Relaxed structures: Ba3Ti2InO9

One point defect at a time was put into Ba3Ti2InO9: Ba vacancy (site 1 of 2); Ba interstitial; B interstitial. The perfect cell has 30 atoms. Its lattice was held, and the atoms relaxed.

A neutral Ba vacancy (site 1 of 2) in Ba3Ti2InO9 (P-3m1), 30-atom cell, spin-polarized, relaxed in r2SCAN:
{"group": "P-3m1", "cell": {"a": 5.768, "c": 14.173}, "sites": [["Ba", "1b", 0, 0, 0.5], ["Ba", "2d", "1/3", "2/3", 0.1616], ["Ba", "2d", "1/3", "2/3", 0.6601], ["In", "2c", 0, 0, 0.2463], ["O", "3e", 0, 0.5, 0], ["O", "3f", 0, 0.5, 0.5], ["O", "6i", 0.1739, 0.3479, 0.3383], ["O", "6i", 0.1759, 0.3519, 0.8385], ["Ti", "2d", "1/3", "2/3", 0.4102], ["Ti", "2d", "1/3", "2/3", 0.9039]]}

A neutral Ba vacancy (site 1 of 2) in Ba3Ti2InO9 (P-3m1), 30-atom cell, spin-polarized, relaxed in PBEsol (doubtful):
{"group": "P-3m1", "cell": {"a": 5.734, "c": 14.08}, "sites": [["Ba", "1b", 0, 0, 0.5], ["Ba", "2d", "1/3", "2/3", 0.1589], ["Ba", "2d", "1/3", "2/3", 0.6638], ["In", "2c", 0, 0, 0.2447], ["O", "3e", 0, 0.5, 0], ["O", "3f", 0, 0.5, 0.5], ["O", "6i", 0.1736, 0.3472, 0.339], ["O", "6i", 0.1793, 0.3586, 0.8374], ["Ti", "2d", "1/3", "2/3", 0.4127], ["Ti", "2d", "1/3", "2/3", 0.9181]]}

A neutral Ba interstitial in Ba3Ti2InO9 (P-3m1), 30-atom cell, spin-polarized, relaxed in r2SCAN:
{"group": "C2/m", "cell": {"a": 9.99, "b": 5.768, "c": 14.173, "beta": 90.0}, "sites": [["Ba", "2d", 0, 0.5, 0.5], ["Ba", "4i", 0.0174, 0, 0.7631], ["Ba", "4i", 0.1634, 0.5, 0.0806], ["Ba", "4i", 0.2269, 0.5, 0.6237], ["In", "2a", 0, 0, 0], ["In", "2c", 0, 0, 0.5], ["O", "4i", 0.0132, 0.5, 0.7603], ["O", "4i", 0.1675, 0, 0.089], ["O", "4i", 0.2151, 0, 0.5802], ["O", "8j", 0.0595, 0.2283, 0.3855], ["O", "8j", 0.095, 0.2627, 0.9184], ["O", "8j", 0.2391, 0.2655, 0.2399], ["Ti", "4i", 0.1581, 0.5, 0.312], ["Ti", "4i", 0.1671, 0.5, 0.848]]}

A neutral Ba interstitial in Ba3Ti2InO9 (P-3m1), 30-atom cell, spin-polarized, relaxed in PBEsol:
{"group": "C2/m", "cell": {"a": 9.931, "b": 5.734, "c": 14.08, "beta": 90.0}, "sites": [["Ba", "2d", 0, 0.5, 0.5], ["Ba", "4i", 0.0173, 0, 0.7641], ["Ba", "4i", 0.1634, 0.5, 0.0805], ["Ba", "4i", 0.2279, 0.5, 0.6232], ["In", "2a", 0, 0, 0], ["In", "2c", 0, 0, 0.5], ["O", "4i", 0.011, 0.5, 0.7614], ["O", "4i", 0.1659, 0, 0.0908], ["O", "4i", 0.2164, 0, 0.5782], ["O", "8j", 0.0586, 0.229, 0.3841], ["O", "8j", 0.0966, 0.2625, 0.919], ["O", "8j", 0.2413, 0.2648, 0.2402], ["Ti", "4i", 0.1581, 0.5, 0.312], ["Ti", "4i", 0.1677, 0.5, 0.8472]]}

A neutral B interstitial in Ba3Ti2InO9 (P-3m1), 30-atom cell, spin-polarized, relaxed in r2SCAN:
31
Lattice="5.768 0 0 -2.884 4.9952 0 0 0 14.1726" pbc="T T T"
O -1.301 2.76 0.016
O 1.301 2.76 0.016
O 2.884 0.338 0.203
Ti 2.884 2.3 0.811
B 2.884 0.356 1.631
O 1.653 0.37 2.274
O 4.115 0.37 2.274
O 2.884 3.002 2.489
Ba 0 2.827 2.675
In 2.884 4.671 3.701
O 0 1.428 4.8
Ba 2.884 1.418 4.879
O -1.348 3.836 4.862
O 1.348 3.836 4.862
Ti 0 3.198 6.027
O 1.452 2.307 7.13
O 4.316 2.307 7.13
O 0 4.767 7.104
Ba 2.884 4.879 7.127
Ti 2.884 1.624 8.291
O 1.531 0.798 9.399
O 4.237 0.798 9.399
O 2.884 3.181 9.403
Ba 0 3.29 9.364
In 0 0.003 10.583
Ba 2.884 1.694 11.642
O 0 1.873 11.849
O -1.391 4.301 11.954
O 1.391 4.301 11.954
Ti 0 3.414 12.835
Ba 0 0.256 14.068

A neutral B interstitial in Ba3Ti2InO9 (P-3m1), 30-atom cell, spin-polarized, relaxed in PBEsol:
31
Lattice="5.7337 0 0 -2.8668 4.9655 0 0 0 14.0798" pbc="T T T"
O -1.297 2.764 0.037
O 1.297 2.764 0.037
O 2.867 0.342 0.173
Ti 2.867 2.278 0.813
B 2.867 0.333 1.604
O 1.629 0.361 2.242
O 4.105 0.361 2.242
O 2.867 2.933 2.502
Ba 0 2.812 2.667
In 2.867 4.643 3.666
O 0 1.429 4.775
O -1.339 3.821 4.831
O 1.339 3.821 4.831
Ba 2.867 1.407 4.853
Ti 0 3.17 5.99
O 1.438 2.292 7.077
O 4.295 2.292 7.077
O 0 4.751 7.07
Ba 2.867 4.844 7.08
Ti 2.867 1.597 8.226
O 1.523 0.791 9.334
O 4.211 0.791 9.334
O 2.867 3.159 9.336
Ba 0 3.265 9.303
In 0 0 10.514
Ba 2.867 1.684 11.552
O 0 1.868 11.775
O -1.385 4.29 11.884
O 1.385 4.29 11.884
Ti 0 3.409 12.763
Ba 0 0.265 13.961
